Relaxed structures: HoFe2Si2

Films of HoFe2Si2 with (100) faces were cut to different thicknesses. Each has the bulk's composition, and bare surfaces. The in-plane lattice was held at the bulk's, and all atoms relaxed.

HoFe2Si2 (I4/mmm), spin-polarized, relaxed in PBEsol (doubtful):
{"group": "I4/mmm", "cell": {"a": 3.901, "c": 9.431}, "sites": [["Fe", "4d", 0, 0.5, 0.25], ["Ho", "2a", 0, 0, 0], ["Si", "4e", 0, 0, 0.3675]]}

HoFe2Si2 (I4/mmm), spin-polarized, relaxed in r2SCAN (doubtful):
{"group": "I4/mmm", "cell": {"a": 3.847, "c": 10.403}, "sites": [["Fe", "4d", 0, 0.5, 0.25], ["Ho", "2a", 0, 0, 0], ["Si", "4e", 0, 0, 0.3862]]}

The (100) surface of HoFe2Si2 (I4/mmm), 3.9 Å film, spin-polarized, relaxed in PBEsol (doubtful):
10
Lattice="9.4221 0 0 0 3.9036 0 0 0 14.9454" pbc="T T F"
Si 1.22 1.952 6.165
Si 8.202 1.952 6.165
Fe 2.305 0 6.798
Fe 7.117 0 6.798
Ho 4.711 1.952 6.75
Fe 2.406 1.952 8.147
Fe 7.016 1.952 8.147
Ho 0 0 8.195
Si 3.491 0 8.781
Si 5.931 0 8.781
